Relaxed structures: Ti4In2CO

Biaxial strain was applied to Ti4In2CO in the (0001) plane. Positive strain is tensile. The atoms and the rest of the lattice relaxed, so that the only stress is the imposed one.

Ti4In2CO (P-3m1), -0.5% biaxial strain in the (0001) plane, relaxed in PBEsol (Quantum ESPRESSO):
{"group": "P-3m1", "cell": {"a": 3.076, "c": 13.914}, "sites": [["C", "1a", 0, 0, 0], ["In", "2d", "1/3", "2/3", 0.7483], ["O", "1b", 0, 0, 0.5], ["Ti", "2d", "1/3", "2/3", 0.08], ["Ti", "2d", "1/3", "2/3", 0.4196]]}

Ti4In2CO (P-3m1), -1% biaxial strain in the (0001) plane, relaxed in PBEsol (Quantum ESPRESSO):
{"group": "P-3m1", "cell": {"a": 3.061, "c": 13.967}, "sites": [["C", "1a", 0, 0, 0], ["In", "2d", "1/3", "2/3", 0.7485], ["O", "1b", 0, 0, 0.5], ["Ti", "2d", "1/3", "2/3", 0.08], ["Ti", "2d", "1/3", "2/3", 0.4191]]}

Ti4In2CO (P-3m1), -1.5% biaxial strain in the (0001) plane, relaxed in PBEsol (Quantum ESPRESSO):
{"group": "P-3m1", "cell": {"a": 3.045, "c": 14.021}, "sites": [["C", "1a", 0, 0, 0], ["In", "2d", "1/3", "2/3", 0.7488], ["O", "1b", 0, 0, 0.5], ["Ti", "2d", "1/3", "2/3", 0.08], ["Ti", "2d", "1/3", "2/3", 0.4185]]}

Ti4In2CO (P-3m1), -1.5% biaxial strain in the (0001) plane, other dimensions held, relaxed in PBEsol (Quantum ESPRESSO):
{"group": "P-3m1", "cell": {"a": 3.045, "c": 13.862}, "sites": [["C", "1a", 0, 0, 0], ["In", "2d", "1/3", "2/3", 0.7487], ["O", "1b", 0, 0, 0.5], ["Ti", "2d", "1/3", "2/3", 0.0805], ["Ti", "2d", "1/3", "2/3", 0.4186]]}
